Relaxed structures: Pb5Se2Te3

Biaxial strain was applied to Pb5Se2Te3 in the (001) plane. Positive strain is tensile. Indices refer to the conventional cell of the ordered crystal (C2/m). On the cubic axes of the simpler crystal in which Se and Te aren't told apart, (001) is of the type {210}. The atoms and the rest of the lattice relaxed, so that the only stress is the imposed one.

Pb5Se2Te3 (C2/m), relaxed in LDA (CP2K):
{"group": "C2/m", "cell": {"a": 13.885, "b": 6.234, "c": 9.817, "beta": 134.95}, "sites": [["Pb", "2a", 0, 0, 0], ["Pb", "4i", 0.0921, 0.5, 0.7784], ["Pb", "4i", 0.2024, 0, 0.5911], ["Se", "4i", 0.2046, 0.5, 0.6057], ["Te", "2b", 0, 0.5, 0], ["Te", "4i", 0.107, 0, 0.8038]]}

Pb5Se2Te3 (C2/m), -1% biaxial strain in the (001) plane, relaxed in PBEsol (VASP):
{"group": "C2/m", "cell": {"a": 13.949, "b": 6.264, "c": 9.914, "beta": 134.29}, "sites": [["Pb", "2a", 0, 0, 0], ["Pb", "4i", 0.1109, 0.5, 0.4089], ["Pb", "4i", 0.1866, 0, 0.778], ["Se", "4i", 0.0986, 0, 0.394], ["Te", "2b", 0, 0.5, 0], ["Te", "4i", 0.1969, 0.5, 0.8043]]}

Pb5Se2Te3 (C2/m), -1% biaxial strain in the (001) plane, relaxed in LDA (CP2K):
{"group": "C2/m", "cell": {"a": 13.747, "b": 6.172, "c": 9.77, "beta": 134.33}, "sites": [["Pb", "2a", 0, 0, 0], ["Pb", "4i", 0.111, 0.5, 0.409], ["Pb", "4i", 0.1863, 0, 0.7777], ["Se", "4i", 0.0987, 0, 0.3941], ["Te", "2b", 0, 0.5, 0], ["Te", "4i", 0.1968, 0.5, 0.804]]}

Pb5Se2Te3 (C2/m), -0.5% biaxial strain in the (001) plane, relaxed in PBEsol (VASP):
{"group": "C2/m", "cell": {"a": 14.02, "b": 6.296, "c": 9.943, "beta": 134.64}, "sites": [["Pb", "2a", 0, 0, 0], ["Pb", "4i", 0.111, 0.5, 0.4088], ["Pb", "4i", 0.1865, 0, 0.7784], ["Se", "4i", 0.0987, 0, 0.3942], ["Te", "2b", 0, 0.5, 0], ["Te", "4i", 0.1968, 0.5, 0.8042]]}

Pb5Se2Te3 (C2/m), -0.5% biaxial strain in the (001) plane, relaxed in LDA (CP2K):
{"group": "C2/m", "cell": {"a": 13.816, "b": 6.203, "c": 9.798, "beta": 134.67}, "sites": [["Pb", "2a", 0, 0, 0], ["Pb", "4i", 0.1111, 0.5, 0.4089], ["Pb", "4i", 0.1863, 0, 0.7781], ["Se", "4i", 0.0988, 0, 0.3942], ["Te", "2b", 0, 0.5, 0], ["Te", "4i", 0.1968, 0.5, 0.8039]]}

Pb5Se2Te3 (C2/m), +0.5% biaxial strain in the (001) plane, relaxed in PBEsol (VASP):
{"group": "C2/m", "cell": {"a": 14.062, "b": 6.359, "c": 9.955, "beta": 134.67}, "sites": [["Pb", "2a", 0, 0, 0], ["Pb", "4i", 0.0925, 0.5, 0.406], ["Pb", "4i", 0.2024, 0, 0.8136], ["Se", "4i", 0.2046, 0.5, 0.8036], ["Te", "2b", 0, 0.5, 0], ["Te", "4i", 0.1071, 0, 0.4103]]}

Pb5Se2Te3 (C2/m), +0.5% biaxial strain in the (001) plane, relaxed in LDA (CP2K):
{"group": "C2/m", "cell": {"a": 13.855, "b": 6.265, "c": 9.809, "beta": 134.66}, "sites": [["Pb", "2a", 0, 0, 0], ["Pb", "4i", 0.0924, 0.5, 0.4061], ["Pb", "4i", 0.2025, 0, 0.8138], ["Se", "4i", 0.2047, 0.5, 0.8037], ["Te", "2b", 0, 0.5, 0], ["Te", "4i", 0.107, 0, 0.4102]]}

Pb5Se2Te3 (C2/m), +1% biaxial strain in the (001) plane, relaxed in PBEsol (VASP):
{"group": "C2/m", "cell": {"a": 14.02, "b": 6.391, "c": 9.947, "beta": 134.33}, "sites": [["Pb", "2a", 0, 0, 0], ["Pb", "4i", 0.0928, 0.5, 0.4063], ["Pb", "4i", 0.2025, 0, 0.8138], ["Se", "4i", 0.2046, 0.5, 0.8037], ["Te", "2b", 0, 0.5, 0], ["Te", "4i", 0.107, 0, 0.4102]]}

Pb5Se2Te3 (C2/m), +1% biaxial strain in the (001) plane, relaxed in LDA (CP2K):
{"group": "C2/m", "cell": {"a": 13.816, "b": 6.296, "c": 9.802, "beta": 134.33}, "sites": [["Pb", "2a", 0, 0, 0], ["Pb", "4i", 0.0926, 0.5, 0.4064], ["Pb", "4i", 0.2026, 0, 0.8141], ["Se", "4i", 0.2048, 0.5, 0.8039], ["Te", "2b", 0, 0.5, 0], ["Te", "4i", 0.107, 0, 0.4102]]}

Pb5Se2Te3 (C2/m), +1% biaxial strain in the (001) plane, other dimensions held, relaxed in PBEsol (VASP):
{"group": "C2/m", "cell": {"a": 14.105, "b": 6.391, "c": 10.015, "beta": 134.72}, "sites": [["Pb", "2a", 0, 0, 0], ["Pb", "4i", 0.0928, 0.5, 0.4064], ["Pb", "4i", 0.2025, 0, 0.8137], ["Se", "4i", 0.2045, 0.5, 0.8037], ["Te", "2b", 0, 0.5, 0], ["Te", "4i", 0.1068, 0, 0.4101]]}

Pb5Se2Te3 (C2/m), +1% biaxial strain in the (001) plane, other dimensions held, relaxed in LDA (CP2K):
{"group": "C2/m", "cell": {"a": 13.894, "b": 6.296, "c": 9.865, "beta": 134.7}, "sites": [["Pb", "2a", 0, 0, 0], ["Pb", "4i", 0.0927, 0.5, 0.4065], ["Pb", "4i", 0.2026, 0, 0.8141], ["Se", "4i", 0.2046, 0.5, 0.8038], ["Te", "2b", 0, 0.5, 0], ["Te", "4i", 0.1068, 0, 0.4101]]}
